Relaxed structures: TiMoN2

In TiMoN2, one Mo atom in 8 was replaced by V, In or W. All runs used one cell of 32 atoms, in which the atoms and the lattice relaxed.

V substituting for Mo in TiMoN2 (P63/mmc), 1 in 8, relaxed in PBE:
{"group": "P-3m1", "cell": {"a": 5.718, "c": 11.116}, "sites": [["Mo", "1a", 0, 0, 0], ["Mo", "3e", 0, 0.5, 0], ["Mo", "3f", 0, 0.5, 0.5], ["N", "2d", "1/3", "2/3", 0.6273], ["N", "2d", "1/3", "2/3", 0.872], ["N", "6i", 0.1649, 0.3298, 0.3754], ["N", "6i", 0.1665, 0.3331, 0.1283], ["Ti", "2c", 0, 0, 0.2528], ["Ti", "6i", 0.0005, 0.5002, 0.2508], ["V", "1b", 0, 0, 0.5]]}

In substituting for Mo in TiMoN2 (P63/mmc), 1 in 8, relaxed in PBE:
{"group": "P-3m1", "cell": {"a": 5.776, "c": 11.184}, "sites": [["In", "1b", 0, 0, 0.5], ["Mo", "1a", 0, 0, 0], ["Mo", "3e", 0, 0.5, 0], ["Mo", "3f", 0, 0.5, 0.5], ["N", "2d", "1/3", "2/3", 0.628], ["N", "2d", "1/3", "2/3", 0.8742], ["N", "6i", 0.1665, 0.3329, 0.1267], ["N", "6i", 0.1744, 0.3487, 0.3669], ["Ti", "2c", 0, 0, 0.2456], ["Ti", "6i", 0, 0.5, 0.2504]]}

W substituting for Mo in TiMoN2 (P63/mmc), 1 in 8, relaxed in PBE:
{"group": "P-3m1", "cell": {"a": 5.723, "c": 11.186}, "sites": [["Mo", "1a", 0, 0, 0], ["Mo", "3e", 0, 0.5, 0], ["Mo", "3f", 0, 0.5, 0.5], ["N", "2d", "1/3", "2/3", 0.6278], ["N", "2d", "1/3", "2/3", 0.8725], ["N", "6i", 0.1655, 0.3311, 0.3729], ["N", "6i", 0.1668, 0.3336, 0.1275], ["Ti", "2c", 0, 0, 0.2489], ["Ti", "6i", 0.0003, 0.5001, 0.7501], ["W", "1b", 0, 0, 0.5]]}
